Crystal record: Cd4SSeTe2 (P-4m2)

The starting structure is that of Cd2SeTe (P-4m2), with 1/2 of the Se replaced by S in one ordered arrangement.

Method
The geometry is from PBEsol (VASP, 500 eV cutoff) under symmetry constraints. Single-point runs followed with the hybrid HSE06 (VASP) and r2SCAN (GPAW). Values from the machine-learned potential SevenNet-l3i5 follow a separate relaxation.

Computing times, on virtual CPUs of a shared Intel Xeon server
Method | k-points | One run
PBEsol (VASP) | 6×6×2 | not given
r2SCAN (GPAW) | 6×6×2 | 5.8 min on 8 CPUs
LMBJ (VASP) | 6×6×2 | not given
SCAN0 (VASP) | 3×3×1 | not given
HSE06 (VASP) | 3×3×1 | not given
SevenNet-l3i5 | n/a | under 1 s on 1 CPU
One run is the wall time to compute the 8-atom cell from scratch, at fixed geometry with those k-points, plus any analysis of its bands, orbitals and charges, which differs between methods.

Spin-orbit coupling is left out of the properties listed below, though the crystal holds Te. The formation energy's elemental references include the S8 molecule.

Structure
The crystal is tetragonal (P-4m2). Its primitive cell in POSCAR format:
Cd4SSeTe2
1.0
4.417 0 0
0 4.417 0
0 0 12.4016
S Se Cd Te
1 1 4 2
Direct
0.5 0.5 0
0.5 0.5 0.5
0.5 0 0.3805
0 0.5 0.107
0.5 0 0.893
0 0.5 0.6195
0 0 0.2438
0 0 0.7562

Properties
Property | Method and value
Band gap (eV) | PBEsol gives 0.42, HSE06 gives 1.43, r2SCAN gives 0.97
Formation energy (eV/atom) | PBEsol gives −0.457, SevenNet-l3i5 gives −0.533
Volume per atom (Å³) | PBEsol gives 30.24, SevenNet-l3i5 gives 31.97
Bulk modulus (GPa) | PBEsol gives 48, SevenNet-l3i5 gives 40
Shear modulus (GPa) | PBEsol gives 15, SevenNet-l3i5 gives 13
Debye temperature from elasticity (K) | PBEsol gives 174, SevenNet-l3i5 gives 164

In PBEsol the gap is direct. SCAN0 typically makes a semiconductor's gap 0.7 eV too wide. The hybrid SCAN0 in the program VASP disagrees on the band gap, giving 2.25 eV. The force field Stillinger-Weber disagrees on the Debye temperature from elasticity, giving 226 K.

Stability
At 0 K, PBEsol finds no imaginary vibration at the zone centre.